Relaxed structures: Cu3Sn

The outermost plane of Sn on both faces of a (0001) film of Cu3Sn was replaced by Ga, Rh or Ir. The film has 16 atoms in its cell. They relaxed, at the in-plane lattice that an earlier step gave it.

A (0001) film of Cu3Sn, about 8 Å thick, with Ga for the outermost Sn, relaxed in PBEsol (GPAW):
16
Lattice="5.4934 0 0 -2.7467 4.7574 0 0 0 19.726" pbc="T T F"
Cu 0 1.495 6.728
Ga 2.747 1.586 6.675
Cu -1.452 4.01 6.728
Cu 1.452 4.01 6.728
Cu 1.318 0.761 8.795
Cu 4.175 0.761 8.795
Sn 0 3.172 8.761
Cu 2.747 3.235 8.795
Cu 0 1.522 10.931
Cu -1.429 3.996 10.931
Cu 1.429 3.996 10.931
Sn 2.747 1.586 10.965
Cu 1.295 0.748 12.998
Cu 4.198 0.748 12.998
Cu 2.747 3.262 12.998
Ga 0 3.172 13.051

A (0001) film of Cu3Sn, about 8 Å thick, with Rh for the outermost Sn, relaxed in PBEsol (GPAW):
16
Lattice="5.4934 0 0 -2.7467 4.7574 0 0 0 19.726" pbc="T T F"
Cu 0 1.482 6.708
Cu -1.463 4.017 6.708
Cu 1.463 4.017 6.708
Rh 2.747 1.586 6.869
Sn 0 3.172 8.691
Cu 1.308 0.755 8.819
Cu 4.186 0.755 8.819
Cu 2.747 3.247 8.819
Cu 0 1.51 10.907
Cu -1.439 4.002 10.907
Cu 1.439 4.002 10.907
Sn 2.747 1.586 11.035
Rh 0 3.172 12.857
Cu 1.283 0.741 13.018
Cu 4.21 0.741 13.018
Cu 2.747 3.276 13.018

A (0001) film of Cu3Sn, about 8 Å thick, with Ir for the outermost Sn, relaxed in PBEsol (GPAW):
16
Lattice="5.4934 0 0 -2.7467 4.7574 0 0 0 19.726" pbc="T T F"
Cu 0 1.487 6.682
Cu -1.459 4.014 6.682
Cu 1.459 4.014 6.682
Ir 2.747 1.586 6.901
Sn 0 3.172 8.68
Cu 1.299 0.75 8.819
Cu 4.194 0.75 8.819
Cu 2.747 3.257 8.819
Cu 0 1.5 10.907
Cu -1.447 4.007 10.907
Cu 1.447 4.007 10.907
Sn 2.747 1.586 11.046
Ir 0 3.172 12.825
Cu 1.287 0.743 13.044
Cu 4.206 0.743 13.044
Cu 2.747 3.271 13.044
